Computed properties of Hf4CoNi3Si4 (Pm)

Hf4CoNi3Si4 was modelled from TiCoSi (Pnma) by replacing 75% of the Co by Ni in an ordered pattern, then replacing Ti by Hf.

We optimised the atoms and lattice with plane-wave r2SCAN in VASP, keeping the symmetry. For comparison we relaxed it with PBEsol (VASP) and the machine-learned potential MACE-MPA-0.

Computing times, on virtual CPUs of a shared Intel Xeon server
Method | k-points | One run
r2SCAN (VASP) | 5×9×5 | 5.2 min on 8 CPUs
PBEsol (VASP) | 5×9×5 | 2.7 min on 4 CPUs
mBEEF (VASP) | 5×9×5 | 12 min on 4 CPUs
TPSS (VASP) | 5×9×5 | 11 min on 6 CPUs
MACE-MPA-0 | n/a | 2 s on 1 CPU
One run is the wall time to compute the 12-atom cell from scratch, at fixed geometry with those k-points, plus any analysis of its bands, orbitals and charges, which differs between methods.

The properties listed below are for a state with no moment on Co or Ni. The density of states is a broadened average over interpolated bands, and can be 20% or more from the value at the Fermi level itself.

Property | r2SCAN | PBEsol | MACE-MPA-0
Formation energy (eV/atom) | −0.889 | −0.945 | −0.890
Volume per atom (Å³) | 14.33 | 14.17 | 14.68
Bulk modulus (GPa) | n/a | n/a | 166
Density of states within 0.4 eV of E_F (states/eV per atom) | 0.51 | 0.56 | n/a

It has no band gap in r2SCAN, and the states at the Fermi level are mainly Ni d, Hf d and Co d.

At 0 K, MACE-MPA-0 finds no imaginary vibration in a supercell of 48 atoms.

The crystal is monoclinic (Pm). Its primitive cell in POSCAR format:
Hf4CoNi3Si4
1.0
0 6.3881 -0.007
3.7667 0 0
0 -0.0271 -7.1468
Si Hf Ni Co
4 4 3 1
Direct
0.7755 0.25 0.3878
0.2244 0.75 0.607
0.7266 0.75 0.8883
0.2753 0.25 0.1149
0.5142 0.25 0.6856
0.4842 0.75 0.3141
0.9887 0.75 0.1904
0.0169 0.25 0.812
0.6428 0.25 0.0626
0.3564 0.75 0.9361
0.8567 0.75 0.5643
0.1381 0.25 0.437